Relaxed structures: Ti2VSn2S10

Sheets with different numbers of (001) layers were taken from layered Ti2VSn2S10, stacked as in the bulk. Indices refer to the conventional cell of the ordered crystal (C2/m). Each sheet stands free in vacuum, and its atoms and in-plane lattice relaxed.

Ti2VSn2S10 (C2/m), spin-polarized, relaxed in rVV10:
{"group": "C2/m", "cell": {"a": 30.877, "b": 3.552, "c": 5.759, "beta": 90.24}, "sites": [["S", "4i", 0.0277, 0.5, 0.2497], ["S", "4i", 0.0634, 0, 0.7696], ["S", "4i", 0.1257, 0, 0.2592], ["S", "4i", 0.1577, 0.5, 0.7535], ["S", "4i", 0.232, 0.5, 0.2615], ["Sn", "4i", 0.197, 0, 0.9943], ["Ti", "4i", 0.0921, 0.5, 0.0308], ["V", "2a", 0, 0, 0]]}

A sheet of Ti2VSn2S10 (C2/m), 1 layer, spin-polarized, relaxed in r2SCAN+D3(BJ):
15
Lattice="15.2432 -0.0167 0 -0.4021 3.4949 0 0 0 16.0113" pbc="T T F"
S 10.998 3.036 6.416
S 8.009 0.921 6.503
S 14.236 1.638 6.556
S 4.569 2.296 6.685
S 1.972 0.227 6.795
Ti 12.236 1.408 7.714
V 0 0 8.006
Sn 5.937 0.683 8.045
Sn 8.904 2.795 7.967
Ti 2.605 2.07 8.297
S 12.869 3.251 9.216
S 10.273 1.182 9.327
S 0.605 1.84 9.455
S 6.833 2.557 9.509
S 3.843 0.442 9.596

A sheet of Ti2VSn2S10 (C2/m), 1 layer, spin-polarized, relaxed in rVV10:
15
Lattice="15.4619 -0.0075 0 -0.4058 3.5265 0 0 0 16.0113" pbc="T T F"
S 11.195 3.075 6.378
S 8.126 0.935 6.467
S 14.477 1.666 6.532
S 4.595 2.315 6.676
S 2.005 0.231 6.787
Ti 12.44 1.431 7.68
V 0 0 8.006
Sn 6.016 0.692 8.041
Sn 9.04 2.827 7.971
Ti 2.616 2.088 8.331
S 13.051 3.288 9.224
S 10.461 1.204 9.336
S 0.579 1.853 9.479
S 6.93 2.584 9.544
S 3.861 0.444 9.633

A sheet of Ti2VSn2S10 (C2/m), 2 layers, spin-polarized, relaxed in r2SCAN+D3(BJ):
30
Lattice="15.2475 -0.0157 0 -0.402 3.4939 0 0 0 21.766" pbc="T T F"
S 8.043 0.925 6.42
S 11.051 3.042 6.429
S 14.243 1.639 6.598
S 4.563 2.295 6.587
S 1.943 0.224 6.757
Ti 12.251 1.41 7.765
Sn 5.949 0.684 7.931
Sn 8.918 2.796 7.903
V 0.006 0.001 8.046
Ti 2.618 2.071 8.228
S 10.245 1.179 9.301
S 12.89 3.253 9.265
S 6.823 2.555 9.404
S 3.87 0.445 9.506
S 0.657 1.846 9.461
S 14.164 1.63 12.305
S 10.951 3.03 12.26
S 7.998 0.92 12.362
S 1.931 0.222 12.501
S 4.576 2.297 12.465
Ti 12.203 1.404 13.538
V 14.815 3.475 13.72
Sn 8.873 2.791 13.835
Sn 5.903 0.679 13.863
Ti 2.57 2.066 14.001
S 12.878 3.252 15.009
S 10.258 1.18 15.179
S 0.579 1.837 15.168
S 3.77 0.434 15.337
S 6.778 2.55 15.346

A sheet of Ti2VSn2S10 (C2/m), 2 layers, spin-polarized, relaxed in rVV10:
30
Lattice="15.4925 -0.0043 0 -0.4058 3.5271 0 0 0 21.766" pbc="T T F"
S 8.183 0.942 6.41
S 11.264 3.083 6.425
S 14.495 1.668 6.576
S 4.607 2.317 6.575
S 1.975 0.227 6.732
Ti 12.476 1.436 7.758
Sn 6.035 0.694 7.934
Sn 9.069 2.83 7.939
V 0.006 0.001 8.04
Ti 2.633 2.09 8.239
S 10.451 1.203 9.343
S 13.112 3.296 9.292
S 3.885 0.447 9.533
S 0.638 1.86 9.478
S 6.919 2.583 9.457
S 11.177 3.073 12.233
S 8.143 0.937 12.309
S 14.424 1.66 12.289
S 4.611 2.317 12.423
S 1.95 0.224 12.474
Ti 12.429 1.43 13.527
V 15.056 3.519 13.726
Sn 5.993 0.69 13.827
Sn 9.027 2.825 13.832
Ti 2.586 2.084 14.008
S 13.087 3.293 15.034
S 10.455 1.203 15.192
S 0.567 1.852 15.19
S 3.798 0.437 15.341
S 6.879 2.578 15.356
